Relaxed structures: PbSiC2

In strained PbSiC2, one Pb atom in 7 was replaced by In, Sb or Bi. All runs used one cell of 28 atoms, in which the atoms and the lattice normal to the strained plane relaxed.

PbSiC2 (R3m), under -1% of biaxial strain in the (0001) plane (on the ordered crystal's own axes), relaxed in PBE (GPAW):
{"group": "R3m", "cell": {"a": 3.384, "c": 17.07}, "sites": [["C", "3a", 0, 0, 0.5117], ["C", "3a", 0, 0, 0.9854], ["Pb", "3a", 0, 0, 0.3757], ["Si", "3a", 0, 0, 0.8772]]}

In substituting for Pb in PbSiC2 (R3m), under -1% of biaxial strain in the (0001) plane (on the ordered crystal's own axes), 1 in 7, relaxed in PBE (GPAW):
{"group": "R3", "cell": {"a": 8.954, "c": 17.084}, "sites": [["C", "3a", 0, 0, 0.271], ["C", "3a", 0, 0, 0.7962], ["C", "9b", 0.0482, 0.2387, 0.464], ["C", "9b", 0.049, 0.239, 0.9376], ["C", "9b", 0.1427, 0.7142, 0.7973], ["C", "9b", 0.1468, 0.7129, 0.2712], ["In", "3a", 0, 0, 0.6637], ["Pb", "9b", 0.0504, 0.2408, 0.3284], ["Pb", "9b", 0.1421, 0.7161, 0.6616], ["Si", "3a", 0, 0, 0.1624], ["Si", "9b", 0.0472, 0.235, 0.8288], ["Si", "9b", 0.1436, 0.7145, 0.1633]]}

Sb substituting for Pb in PbSiC2 (R3m), under -1% of biaxial strain in the (0001) plane (on the ordered crystal's own axes), 1 in 7, relaxed in PBE (GPAW):
{"group": "R3", "cell": {"a": 8.954, "c": 17.093}, "sites": [["C", "3a", 0, 0, 0.2711], ["C", "3a", 0, 0, 0.7916], ["C", "9b", 0.0466, 0.2376, 0.465], ["C", "9b", 0.0493, 0.2377, 0.9364], ["C", "9b", 0.1418, 0.7127, 0.7992], ["C", "9b", 0.1501, 0.7118, 0.2724], ["Pb", "9b", 0.0471, 0.2385, 0.3285], ["Pb", "9b", 0.144, 0.7153, 0.6623], ["Sb", "3a", 0, 0, 0.6577], ["Si", "3a", 0, 0, 0.1634], ["Si", "9b", 0.0488, 0.2403, 0.8286], ["Si", "9b", 0.1441, 0.7134, 0.1631]]}

Bi substituting for Pb in PbSiC2 (R3m), under -1% of biaxial strain in the (0001) plane (on the ordered crystal's own axes), 1 in 7, relaxed in PBE (GPAW):
{"group": "R3", "cell": {"a": 8.954, "c": 17.258}, "sites": [["Bi", "3a", 0, 0, 0.6591], ["C", "3a", 0, 0, 0.2704], ["C", "3a", 0, 0, 0.802], ["C", "9b", 0.0478, 0.2382, 0.4645], ["C", "9b", 0.0487, 0.2393, 0.9374], ["C", "9b", 0.1422, 0.714, 0.2691], ["C", "9b", 0.1425, 0.7141, 0.798], ["Pb", "9b", 0.0475, 0.2376, 0.3286], ["Pb", "9b", 0.1441, 0.7147, 0.6618], ["Si", "3a", 0, 0, 0.1631], ["Si", "9b", 0.0481, 0.2391, 0.8304], ["Si", "9b", 0.1428, 0.7141, 0.1619]]}
